Relaxed structures: Pb5SnS5Se

A uniaxial stress strained Pb5SnS5Se along [100]. Positive strain is tensile. Indices refer to the conventional cell of the ordered crystal (Pm). The atoms and the rest of the lattice relaxed, so that the only stress is the imposed one.

Pb5SnS5Se (Pm), relaxed in MS-PBEl (VASP):
{"group": "Pm", "cell": {"a": 7.385, "b": 4.244, "c": 10.425, "beta": 90.34}, "sites": [["Pb", "1a", 0.338, 0, 0.3327], ["Pb", "1a", 0.6558, 0, 0.6666], ["Pb", "1a", 0.9995, 0, 0.0016], ["Pb", "1b", 0.4911, 0.5, 0.002], ["Pb", "1b", 0.8231, 0.5, 0.3343], ["S", "1a", 0.3277, 0, 0.8328], ["S", "1a", 0.6671, 0, 0.162], ["S", "1b", 0.1793, 0.5, 0.1617], ["S", "1b", 0.5119, 0.5, 0.4953], ["S", "1b", 0.8498, 0.5, 0.8263], ["Se", "1a", 0.004, 0, 0.504], ["Sn", "1b", 0.1527, 0.5, 0.6807]]}

Pb5SnS5Se (Pm), -2% uniaxial strain along [100], relaxed in HSE06 (VASP):
{"group": "Pm", "cell": {"a": 7.212, "b": 4.236, "c": 10.506, "beta": 90.92}, "sites": [["Pb", "1a", 0.0015, 0, 0.0041], ["Pb", "1a", 0.3415, 0, 0.3353], ["Pb", "1a", 0.6595, 0, 0.6688], ["Pb", "1b", 0.4927, 0.5, 0.0045], ["Pb", "1b", 0.8259, 0.5, 0.3359], ["S", "1a", 0.325, 0, 0.8352], ["S", "1a", 0.6644, 0, 0.1636], ["S", "1b", 0.1745, 0.5, 0.1556], ["S", "1b", 0.5091, 0.5, 0.4888], ["S", "1b", 0.8458, 0.5, 0.8194], ["Se", "1a", 0.0028, 0, 0.5054], ["Sn", "1b", 0.1571, 0.5, 0.6833]]}

Pb5SnS5Se (Pm), -2% uniaxial strain along [100], relaxed in PBEsol (GPAW):
{"group": "Pm", "cell": {"a": 7.089, "b": 4.194, "c": 10.306, "beta": 90.68}, "sites": [["Pb", "1a", 0.3387, 0, 0.3318], ["Pb", "1a", 0.6594, 0, 0.6689], ["Pb", "1a", 0.9997, 0, 0.0005], ["Pb", "1b", 0.4983, 0.5, 0.999], ["Pb", "1b", 0.8277, 0.5, 0.3317], ["S", "1a", 0.3283, 0, 0.8324], ["S", "1a", 0.6667, 0, 0.1618], ["S", "1b", 0.1694, 0.5, 0.1648], ["S", "1b", 0.4984, 0.5, 0.5002], ["S", "1b", 0.8411, 0.5, 0.8287], ["Se", "1a", 0.0046, 0, 0.5045], ["Sn", "1b", 0.1678, 0.5, 0.6757]]}

Pb5SnS5Se (Pm), -2% uniaxial strain along [100], relaxed in r2SCAN (VASP):
{"group": "Pm", "cell": {"a": 7.215, "b": 4.245, "c": 10.503, "beta": 90.92}, "sites": [["Pb", "1a", 0, 0, 0.0038], ["Pb", "1a", 0.3399, 0, 0.3349], ["Pb", "1a", 0.657, 0, 0.6684], ["Pb", "1b", 0.4939, 0.5, 0.0035], ["Pb", "1b", 0.8268, 0.5, 0.3352], ["S", "1a", 0.3261, 0, 0.8347], ["S", "1a", 0.6658, 0, 0.1631], ["S", "1b", 0.1746, 0.5, 0.1571], ["S", "1b", 0.5087, 0.5, 0.4903], ["S", "1b", 0.8459, 0.5, 0.8209], ["Se", "1a", 0.0039, 0, 0.5056], ["Sn", "1b", 0.1574, 0.5, 0.6826]]}

Pb5SnS5Se (Pm), -2% uniaxial strain along [100], relaxed in MS-PBEl (VASP):
{"group": "Pm", "cell": {"a": 7.238, "b": 4.259, "c": 10.532, "beta": 90.87}, "sites": [["Pb", "1a", 0.0012, 0, 0.0042], ["Pb", "1a", 0.3408, 0, 0.3354], ["Pb", "1a", 0.6597, 0, 0.6691], ["Pb", "1b", 0.4936, 0.5, 0.0043], ["Pb", "1b", 0.8262, 0.5, 0.3365], ["S", "1a", 0.326, 0, 0.8322], ["S", "1a", 0.6654, 0, 0.1615], ["S", "1b", 0.1736, 0.5, 0.1579], ["S", "1b", 0.507, 0.5, 0.4915], ["S", "1b", 0.845, 0.5, 0.8218], ["Se", "1a", 0.0034, 0, 0.5036], ["Sn", "1b", 0.1581, 0.5, 0.6822]]}

Pb5SnS5Se (Pm), -1% uniaxial strain along [100], relaxed in HSE06 (VASP):
{"group": "Pm", "cell": {"a": 7.285, "b": 4.229, "c": 10.426, "beta": 90.56}, "sites": [["Pb", "1a", 0.0002, 0, 0.0027], ["Pb", "1a", 0.3393, 0, 0.3339], ["Pb", "1a", 0.6579, 0, 0.6676], ["Pb", "1b", 0.4917, 0.5, 0.0034], ["Pb", "1b", 0.8244, 0.5, 0.3348], ["S", "1a", 0.3258, 0, 0.8339], ["S", "1a", 0.665, 0, 0.1625], ["S", "1b", 0.1771, 0.5, 0.1592], ["S", "1b", 0.5108, 0.5, 0.4925], ["S", "1b", 0.8486, 0.5, 0.8232], ["Se", "1a", 0.0028, 0, 0.5044], ["Sn", "1b", 0.1563, 0.5, 0.6819]]}

Pb5SnS5Se (Pm), -1% uniaxial strain along [100], relaxed in PBEsol (GPAW):
{"group": "Pm", "cell": {"a": 7.161, "b": 4.183, "c": 10.263, "beta": 90.34}, "sites": [["Pb", "1a", 0.3385, 0, 0.3318], ["Pb", "1a", 0.6596, 0, 0.669], ["Pb", "1a", 0.9996, 0, 0.0005], ["Pb", "1b", 0.498, 0.5, 0.9989], ["Pb", "1b", 0.8273, 0.5, 0.3316], ["S", "1a", 0.3282, 0, 0.8321], ["S", "1a", 0.6666, 0, 0.1616], ["S", "1b", 0.1698, 0.5, 0.1651], ["S", "1b", 0.4989, 0.5, 0.5006], ["S", "1b", 0.8416, 0.5, 0.8291], ["Se", "1a", 0.0044, 0, 0.5043], ["Sn", "1b", 0.1677, 0.5, 0.6755]]}

Pb5SnS5Se (Pm), -1% uniaxial strain along [100], relaxed in r2SCAN (VASP):
{"group": "Pm", "cell": {"a": 7.288, "b": 4.238, "c": 10.442, "beta": 90.61}, "sites": [["Pb", "1a", 0.3386, 0, 0.334], ["Pb", "1a", 0.6561, 0, 0.6677], ["Pb", "1a", 0.9992, 0, 0.0029], ["Pb", "1b", 0.4927, 0.5, 0.0026], ["Pb", "1b", 0.8253, 0.5, 0.3343], ["S", "1a", 0.3264, 0, 0.8337], ["S", "1a", 0.666, 0, 0.1622], ["S", "1b", 0.1768, 0.5, 0.1596], ["S", "1b", 0.5104, 0.5, 0.4929], ["S", "1b", 0.8485, 0.5, 0.8235], ["Se", "1a", 0.0038, 0, 0.5048], ["Sn", "1b", 0.1562, 0.5, 0.6818]]}

Pb5SnS5Se (Pm), -1% uniaxial strain along [100], relaxed in MS-PBEl (VASP):
{"group": "Pm", "cell": {"a": 7.312, "b": 4.251, "c": 10.477, "beta": 90.59}, "sites": [["Pb", "1a", 0.0003, 0, 0.003], ["Pb", "1a", 0.3395, 0, 0.3343], ["Pb", "1a", 0.6583, 0, 0.6683], ["Pb", "1b", 0.4923, 0.5, 0.0034], ["Pb", "1b", 0.8244, 0.5, 0.3356], ["S", "1a", 0.3267, 0, 0.8323], ["S", "1a", 0.6659, 0, 0.1615], ["S", "1b", 0.176, 0.5, 0.1597], ["S", "1b", 0.5089, 0.5, 0.4935], ["S", "1b", 0.8475, 0.5, 0.8236], ["Se", "1a", 0.0036, 0, 0.5036], ["Sn", "1b", 0.1566, 0.5, 0.6812]]}

Pb5SnS5Se (Pm), +1% uniaxial strain along [100], relaxed in HSE06 (VASP):
{"group": "Pm", "cell": {"a": 7.432, "b": 4.22, "c": 10.343, "beta": 90.11}, "sites": [["Pb", "1a", 0.0011, 0, 0.9967], ["Pb", "1a", 0.3383, 0, 0.328], ["Pb", "1a", 0.6572, 0, 0.6619], ["Pb", "1b", 0.4872, 0.5, 0.0006], ["Pb", "1b", 0.82, 0.5, 0.3315], ["S", "1a", 0.3224, 0, 0.8388], ["S", "1a", 0.6608, 0, 0.1671], ["S", "1b", 0.1853, 0.5, 0.1638], ["S", "1b", 0.5189, 0.5, 0.4964], ["S", "1b", 0.8573, 0.5, 0.8279], ["Se", "1a", 0.9997, 0, 0.5081], ["Sn", "1b", 0.1518, 0.5, 0.679]]}

Pb5SnS5Se (Pm), +1% uniaxial strain along [100], relaxed in PBEsol (GPAW):
{"group": "Pm", "cell": {"a": 7.306, "b": 4.164, "c": 10.179, "beta": 90.23}, "sites": [["Pb", "1a", 0.3375, 0, 0.6681], ["Pb", "1a", 0.6589, 0, 0.331], ["Pb", "1a", 0.9989, 0, 0.9994], ["Pb", "1b", 0.4959, 0.5, 0.0008], ["Pb", "1b", 0.8254, 0.5, 0.6682], ["S", "1a", 0.3278, 0, 0.1681], ["S", "1a", 0.6663, 0, 0.8386], ["S", "1b", 0.1729, 0.5, 0.8352], ["S", "1b", 0.5026, 0.5, 0.4998], ["S", "1b", 0.8448, 0.5, 0.1709], ["Se", "1a", 0.0042, 0, 0.4961], ["Sn", "1b", 0.1649, 0.5, 0.3238]]}

Pb5SnS5Se (Pm), +1% uniaxial strain along [100], relaxed in r2SCAN (VASP):
{"group": "Pm", "cell": {"a": 7.435, "b": 4.225, "c": 10.332, "beta": 90.01}, "sites": [["Pb", "1a", 0.3354, 0, 0.3313], ["Pb", "1a", 0.6533, 0, 0.6656], ["Pb", "1a", 0.997, 0, 0.0004], ["Pb", "1b", 0.4894, 0.5, 0.0008], ["Pb", "1b", 0.8221, 0.5, 0.3324], ["S", "1a", 0.3266, 0, 0.8342], ["S", "1a", 0.666, 0, 0.1626], ["S", "1b", 0.1827, 0.5, 0.1636], ["S", "1b", 0.5159, 0.5, 0.4966], ["S", "1b", 0.8547, 0.5, 0.8277], ["Se", "1a", 0.0033, 0, 0.505], ["Sn", "1b", 0.1534, 0.5, 0.6797]]}

Pb5SnS5Se (Pm), +1% uniaxial strain along [100], relaxed in MS-PBEl (VASP):
{"group": "Pm", "cell": {"a": 7.459, "b": 4.238, "c": 10.38, "beta": 90.05}, "sites": [["Pb", "1a", 0.334, 0, 0.3305], ["Pb", "1a", 0.6526, 0, 0.6648], ["Pb", "1a", 0.9961, 0, 0.9999], ["Pb", "1b", 0.4887, 0.5, 0.0007], ["Pb", "1b", 0.8207, 0.5, 0.3332], ["S", "1a", 0.33, 0, 0.8339], ["S", "1a", 0.6691, 0, 0.1629], ["S", "1b", 0.1831, 0.5, 0.1637], ["S", "1b", 0.5155, 0.5, 0.497], ["S", "1b", 0.8538, 0.5, 0.8287], ["Se", "1a", 0.0053, 0, 0.5049], ["Sn", "1b", 0.151, 0.5, 0.6798]]}

Pb5SnS5Se (Pm), +2% uniaxial strain along [100], relaxed in HSE06 (VASP):
{"group": "Pm", "cell": {"a": 7.506, "b": 4.214, "c": 10.324, "beta": 90.21}, "sites": [["Pb", "1a", 0.0016, 0, 0.0052], ["Pb", "1a", 0.3378, 0, 0.6738], ["Pb", "1a", 0.6563, 0, 0.3397], ["Pb", "1b", 0.4839, 0.5, 0.0015], ["Pb", "1b", 0.8165, 0.5, 0.6708], ["S", "1a", 0.3228, 0, 0.1585], ["S", "1a", 0.6606, 0, 0.8303], ["S", "1b", 0.1893, 0.5, 0.8344], ["S", "1b", 0.5227, 0.5, 0.502], ["S", "1b", 0.8614, 0.5, 0.1703], ["Se", "1a", 0.9991, 0, 0.4899], ["Sn", "1b", 0.1481, 0.5, 0.3236]]}

Pb5SnS5Se (Pm), +2% uniaxial strain along [100], relaxed in PBEsol (GPAW):
{"group": "Pm", "cell": {"a": 7.378, "b": 4.157, "c": 10.138, "beta": 90.42}, "sites": [["Pb", "1a", 0.3365, 0, 0.6684], ["Pb", "1a", 0.6576, 0, 0.3314], ["Pb", "1a", 0.998, 0, 0.9994], ["Pb", "1b", 0.4938, 0.5, 0.0008], ["Pb", "1b", 0.8237, 0.5, 0.6683], ["S", "1a", 0.3274, 0, 0.1681], ["S", "1a", 0.6662, 0, 0.8387], ["S", "1b", 0.1762, 0.5, 0.8349], ["S", "1b", 0.5063, 0.5, 0.4997], ["S", "1b", 0.848, 0.5, 0.1705], ["Se", "1a", 0.004, 0, 0.4962], ["Sn", "1b", 0.1623, 0.5, 0.3235]]}

Pb5SnS5Se (Pm), +2% uniaxial strain along [100], relaxed in r2SCAN (VASP):
{"group": "Pm", "cell": {"a": 7.509, "b": 4.219, "c": 10.29, "beta": 90.31}, "sites": [["Pb", "1a", 0.3338, 0, 0.6702], ["Pb", "1a", 0.6513, 0, 0.3355], ["Pb", "1a", 0.9959, 0, 0.0011], ["Pb", "1b", 0.4868, 0.5, 0.0009], ["Pb", "1b", 0.8196, 0.5, 0.6694], ["S", "1a", 0.3275, 0, 0.1642], ["S", "1a", 0.6668, 0, 0.836], ["S", "1b", 0.1863, 0.5, 0.8346], ["S", "1b", 0.5194, 0.5, 0.5018], ["S", "1b", 0.8584, 0.5, 0.1704], ["Se", "1a", 0.0035, 0, 0.4938], ["Sn", "1b", 0.1508, 0.5, 0.3223]]}

Pb5SnS5Se (Pm), +2% uniaxial strain along [100], relaxed in MS-PBEl (VASP):
{"group": "Pm", "cell": {"a": 7.533, "b": 4.233, "c": 10.345, "beta": 90.31}, "sites": [["Pb", "1a", 0.3311, 0, 0.6713], ["Pb", "1a", 0.6493, 0, 0.3366], ["Pb", "1a", 0.993, 0, 0.0014], ["Pb", "1b", 0.4855, 0.5, 0.001], ["Pb", "1b", 0.8179, 0.5, 0.6682], ["S", "1a", 0.3336, 0, 0.1643], ["S", "1a", 0.6723, 0, 0.8355], ["S", "1b", 0.1857, 0.5, 0.8347], ["S", "1b", 0.5179, 0.5, 0.5017], ["S", "1b", 0.857, 0.5, 0.1698], ["Se", "1a", 0.0077, 0, 0.4935], ["Sn", "1b", 0.1489, 0.5, 0.3219]]}

Pb5SnS5Se (Pm), +2% uniaxial strain along [100], other dimensions held, relaxed in HSE06 (VASP):
{"group": "Pm", "cell": {"a": 7.506, "b": 4.225, "c": 10.374, "beta": 90.32}, "sites": [["Pb", "1a", 0.0054, 0, 0.9933], ["Pb", "1a", 0.3407, 0, 0.325], ["Pb", "1a", 0.6604, 0, 0.6585], ["Pb", "1b", 0.4825, 0.5, 0.9997], ["Pb", "1b", 0.8159, 0.5, 0.3295], ["S", "1a", 0.3186, 0, 0.8442], ["S", "1a", 0.6556, 0, 0.1724], ["S", "1b", 0.1904, 0.5, 0.164], ["S", "1b", 0.5249, 0.5, 0.4961], ["S", "1b", 0.8624, 0.5, 0.8281], ["Se", "1a", 0.996, 0, 0.5119], ["Sn", "1b", 0.1473, 0.5, 0.6773]]}

Pb5SnS5Se (Pm), +2% uniaxial strain along [100], other dimensions held, relaxed in PBEsol (GPAW):
{"group": "Pm", "cell": {"a": 7.378, "b": 4.173, "c": 10.22, "beta": 90.04}, "sites": [["Pb", "1a", 0.3357, 0, 0.332], ["Pb", "1a", 0.6563, 0, 0.6683], ["Pb", "1a", 0.9971, 0, 0.001], ["Pb", "1b", 0.492, 0.5, 0.0004], ["Pb", "1b", 0.8224, 0.5, 0.3327], ["S", "1a", 0.3287, 0, 0.832], ["S", "1a", 0.6676, 0, 0.1612], ["S", "1b", 0.1775, 0.5, 0.1639], ["S", "1b", 0.5087, 0.5, 0.4985], ["S", "1b", 0.8495, 0.5, 0.8281], ["Se", "1a", 0.0051, 0, 0.5038], ["Sn", "1b", 0.1596, 0.5, 0.6782]]}

Pb5SnS5Se (Pm), +2% uniaxial strain along [100], other dimensions held, relaxed in r2SCAN (VASP):
{"group": "Pm", "cell": {"a": 7.509, "b": 4.231, "c": 10.379, "beta": 90.28}, "sites": [["Pb", "1a", 0.3322, 0, 0.3305], ["Pb", "1a", 0.6493, 0, 0.6647], ["Pb", "1a", 0.9941, 0, 0.9995], ["Pb", "1b", 0.4853, 0.5, 0.0002], ["Pb", "1b", 0.8186, 0.5, 0.3315], ["S", "1a", 0.3311, 0, 0.8362], ["S", "1a", 0.6705, 0, 0.164], ["S", "1b", 0.1858, 0.5, 0.1639], ["S", "1b", 0.5197, 0.5, 0.4962], ["S", "1b", 0.8582, 0.5, 0.8278], ["Se", "1a", 0.0064, 0, 0.5064], ["Sn", "1b", 0.149, 0.5, 0.679]]}

Pb5SnS5Se (Pm), +2% uniaxial strain along [100], other dimensions held, relaxed in MS-PBEl (VASP):
{"group": "Pm", "cell": {"a": 7.533, "b": 4.244, "c": 10.42, "beta": 90.33}, "sites": [["Pb", "1a", 0.0018, 0, 0.9944], ["Pb", "1a", 0.3386, 0, 0.3249], ["Pb", "1a", 0.6582, 0, 0.6585], ["Pb", "1b", 0.4842, 0.5, 0.0002], ["Pb", "1b", 0.8174, 0.5, 0.332], ["S", "1a", 0.323, 0, 0.8406], ["S", "1a", 0.6612, 0, 0.1693], ["S", "1b", 0.1876, 0.5, 0.1645], ["S", "1b", 0.5209, 0.5, 0.4971], ["S", "1b", 0.859, 0.5, 0.8294], ["Se", "1a", 0.0003, 0, 0.5097], ["Sn", "1b", 0.1479, 0.5, 0.6795]]}
